La2ScTa (Pmm2)

This crystal was derived from Y2ScNb (Pmm2; itself made from HfZr by substitution) by replacing Y by La, then replacing Nb by Ta.

How was it computed?
Structure relaxed by LDA in the program VASP. Relaxed separately: the machine-learned potential MACE-MPA-0.

Computing times, on virtual CPUs of a shared server
Method | k-points | One run
LDA (VASP) | 13×7×7 | 3.4 min on 1 CPU
MACE-MPA-0 | n/a | under 1 s on 1 CPU
One run is the wall time to compute the 4-atom cell from scratch, at fixed geometry with those k-points, plus any analysis of its bands, orbitals and charges, which differs between methods.

A machine-learned potential finds that this structure, once disturbed, distorts and gains at least 126 meV per atom. The density of states is a broadened average over interpolated bands, and can be 20% or more from the value at the Fermi level itself.

Where are the atoms?
data_La2ScTa
_symmetry_space_group_name_H-M 'Pmm2'
_symmetry_Int_Tables_number 25
_cell_length_a 3.141
_cell_length_b 5.421
_cell_length_c 5.732
_cell_angle_alpha 90
_cell_angle_beta 90
_cell_angle_gamma 90
loop_
_atom_site_label
_atom_site_fract_x
_atom_site_fract_y
_atom_site_fract_z
Sc1 0.5 0 0.4765
La1 0.5 0.5 0.1614
La2 0 0.5 0.6981
Ta1 0 0 0.9974

What does the calculation predict?
Property | LDA | MACE-MPA-0
Formation energy (eV/atom) | 0.401 | 0.423
Volume per atom (Å³) | 24.40 | 26.49
Bulk modulus (GPa) | n/a | 43
Density of states at E_F (states/eV per atom) | 1.29 | n/a

It has no band gap in LDA, and the states at the Fermi level are mainly La d, Ta d and Sc d. LDA in the program GPAW has no result, as it didn't converge within the allowed steps. PBEsol in the program GPAW has no result, as it didn't converge within the allowed steps.

What is known of its stability?
At 0 K, MACE-MPA-0 finds it unstable, with imaginary vibration in a supercell of 64 atoms (down to 60i cm⁻¹). In LDA it is unstable against its elements.